Relaxed structures: NaCl

In NaCl, every Cl atom was replaced by Br or I. Each began in the structure of NaCl, and the atoms and the lattice relaxed within its symmetry.

NaI (Fm-3m), relaxed in RPBE (Quantum ESPRESSO):
{"group": "Fm-3m", "cell": {"a": 6.692}, "sites": [["I", "4b", 0, 0, 0.5], ["Na", "4a", 0, 0, 0]]}

NaI (Fm-3m), relaxed in LDA (CP2K):
{"group": "Fm-3m", "cell": {"a": 6.29}, "sites": [["I", "4b", 0, 0, 0.5], ["Na", "4a", 0, 0, 0]]}

NaBr (Fm-3m), held on the lattice of NaCl, relaxed in r2SCAN (VASP):
{"group": "Fm-3m", "cell": {"a": 5.586}, "sites": [["Br", "4b", 0, 0, 0.5], ["Na", "4a", 0, 0, 0]]}

NaBr (Fm-3m), held on the lattice of NaCl, relaxed in RPBE (Quantum ESPRESSO):
{"group": "Fm-3m", "cell": {"a": 5.837}, "sites": [["Br", "4b", 0, 0, 0.5], ["Na", "4a", 0, 0, 0]]}

NaBr (Fm-3m), held on the lattice of NaCl, relaxed in LDA (CP2K):
{"group": "Fm-3m", "cell": {"a": 5.495}, "sites": [["Br", "4b", 0, 0, 0.5], ["Na", "4a", 0, 0, 0]]}
